Magnetic moments of Ba2MnB6O12 (R-3)

The starting structure is Crystallography Open Database 7209490.

VASP relaxed the atoms and the lattice in PBE+U, with PBE PAW potentials (B, O, Mn_pv, Ba_sv_GW), a 520 eV cutoff, Gaussian smearing of 0.05 eV, U = 3.9 eV on Mn d and 4×4×4 k-points along the computed cell's own vectors. r2SCAN was run once at that geometry, with no U, from the same starting spins. The spins are collinear and spin–orbit coupling is left out, so no moment has an orbital part. An atom's moment is the part within a sphere round it, so the atoms' moments needn't add up to the cell's. In a test, such moments on V to Ni lay typically 0.2 to 0.4 μB from measured ordered moments.

Computing times, on virtual CPUs of a shared server
Method | k-points | Work | Runs | Total CPU time
PBE+U (VASP) | 4×4×4 | 1 cell of 21 atoms, relaxed | 3 | 20 min
r2SCAN (VASP) | 4×4×4 | 1 cell of 21 atoms, fixed geometry | 1 | 34 min
A total includes any relaxation, mostly from another method's geometry, and further runs for band edges, spin states, other properties or references, whose cells and meshes can differ.

The PBE+U formation energy is against the pure elements, each relaxed by the same method but with no U on Mn. It includes the fitted corrections of Wang et al. (2021) that the Materials Project uses: −0.687 eV for each O and −1.668 eV for each Mn. In a test on known compounds, such values lay typically 0.05 eV per atom from measured enthalpies, and over 0.18 in one case of ten. It doesn't show whether the crystal is stable against other compounds.

The crystal is trigonal (R-3). Its 21-atom cell in fractional coordinates:
a, b, c = 7.122, 7.122, 7.122 Å; α, β, γ = 60.45°, 60.45°, 60.45°
B 0.6392 0.3655 0.7561
B 0.7561 0.6392 0.3655
B 0.3655 0.7561 0.6392
B 0.3608 0.6345 0.2439
B 0.2439 0.3608 0.6345
B 0.6345 0.2439 0.3608
O 0.6771 0.1597 0.9149
O 0.9149 0.6771 0.1597
O 0.1597 0.9149 0.6771
O 0.3229 0.8403 0.0851
O 0.0851 0.3229 0.8403
O 0.8403 0.0851 0.3229
O 0.8014 0.4241 0.5378
O 0.5378 0.8014 0.4241
O 0.4241 0.5378 0.8014
O 0.1986 0.5759 0.4622
O 0.4622 0.1986 0.5759
O 0.5759 0.4622 0.1986
Mn 0 0 0
Ba 0.2073 0.2073 0.2073
Ba 0.7927 0.7927 0.7927

Spin moments in μB, in the same order of atoms:
PBE+U: 0.00 0.00 0.00 0.00 0.00 0.00 0.01 0.01 0.01 0.01 0.01 0.01 0.00 0.00 0.00 0.00 0.00 0.00 4.66 0.00 0.00
r2SCAN: 0.00 0.00 0.00 0.00 0.00 0.00 0.02 0.02 0.02 0.02 0.02 0.02 0.00 0.00 0.00 0.00 0.00 0.00 4.60 0.00 0.00

Property | Method and value
Net spin moment of the 21-atom cell | PBE+U gives 5.00 μB, r2SCAN gives 5.00 μB
Formation energy | PBE+U gives −2.965 eV/atom
Volume | PBE+U gives 12.29 Å³ per atom

In PBE+U the state given has parallel spins, and a gap at the computed k-points. Its spins started with sizes of 5 μB on Mn. The crystal was relaxed from a start with parallel spins. No other order was tried, so the true one is left open. The relaxation kept the symmetry of the atoms and their starting spins. Any distortions of under 0.02 Å were then averaged out.

The measured lattice constant a is 7.1101 Å (Utzolino et al., 1996; the middle of 3 reports), while PBE+U gives 7.171 Å. The measured lattice constant c is 16.949 Å (Utzolino et al., 1996; the middle of 3 reports), while PBE+U gives 17.385 Å.